Relaxed structures: MgCd3S2Se2

In MgCd3S2Se2, one Mg atom in 4 was replaced by Cu or Au. All runs used one cell of 32 atoms, in which the atoms and the lattice relaxed.

MgCd3S2Se2 (P3m1), relaxed in PBEsol (VASP):
{"group": "P3m1", "cell": {"a": 4.198, "c": 13.617}, "sites": [["Cd", "1a", 0, 0, 0.2606], ["Cd", "1c", "2/3", "1/3", 0.5038], ["Cd", "1c", "2/3", "1/3", 0.9953], ["Mg", "1a", 0, 0, 0.7411], ["S", "1a", 0, 0, 0.5614], ["S", "1c", "2/3", "1/3", 0.3177], ["Se", "1a", 0, 0, 0.0665], ["Se", "1c", "2/3", "1/3", 0.8019]]}

Cu substituting for Mg in MgCd3S2Se2 (P3m1), 1 in 4, spin-polarized, relaxed in PBEsol (VASP):
{"group": "P3m1", "cell": {"a": 8.321, "c": 13.651}, "sites": [["Cd", "1a", 0, 0, 0.739], ["Cd", "1b", "1/3", "2/3", 0.0033], ["Cd", "1b", "1/3", "2/3", 0.496], ["Cd", "3d", 0.3289, 0.1645, 0.4943], ["Cd", "3d", 0.3308, 0.1654, 0.0104], ["Cd", "3d", 0.5004, 0.0009, 0.7397], ["Cu", "1a", 0, 0, 0.2635], ["Mg", "3d", 0.5002, 0.0004, 0.2585], ["S", "1a", 0, 0, 0.4296], ["S", "1b", "1/3", "2/3", 0.682], ["S", "3d", 0.3331, 0.1665, 0.6803], ["S", "3d", 0.5002, 0.0003, 0.4374], ["Se", "1a", 0, 0, 0.9322], ["Se", "1b", "1/3", "2/3", 0.1953], ["Se", "3d", 0.3155, 0.1577, 0.2011], ["Se", "3d", 0.5017, 0.0033, 0.9336]]}

Au substituting for Mg in MgCd3S2Se2 (P3m1), 1 in 4, spin-polarized, relaxed in PBEsol (VASP):
{"group": "P3m1", "cell": {"a": 8.344, "c": 13.759}, "sites": [["Au", "1a", 0, 0, 0.2676], ["Cd", "1a", 0, 0, 0.7385], ["Cd", "1b", "1/3", "2/3", 0.0055], ["Cd", "1b", "1/3", "2/3", 0.4958], ["Cd", "3d", 0.001, 0.5005, 0.7401], ["Cd", "3d", 0.3329, 0.1664, 0.005], ["Cd", "3d", 0.3343, 0.1671, 0.4981], ["Mg", "3d", 0.0007, 0.5003, 0.2597], ["S", "1a", 0, 0, 0.4435], ["S", "1b", "1/3", "2/3", 0.6802], ["S", "3d", 0.3344, 0.1672, 0.6823], ["S", "3d", 0.5004, 0.0008, 0.4375], ["Se", "1a", 0, 0, 0.9311], ["Se", "1b", "1/3", "2/3", 0.1964], ["Se", "3d", 0.0005, 0.5002, 0.9321], ["Se", "3d", 0.3305, 0.1652, 0.1949]]}
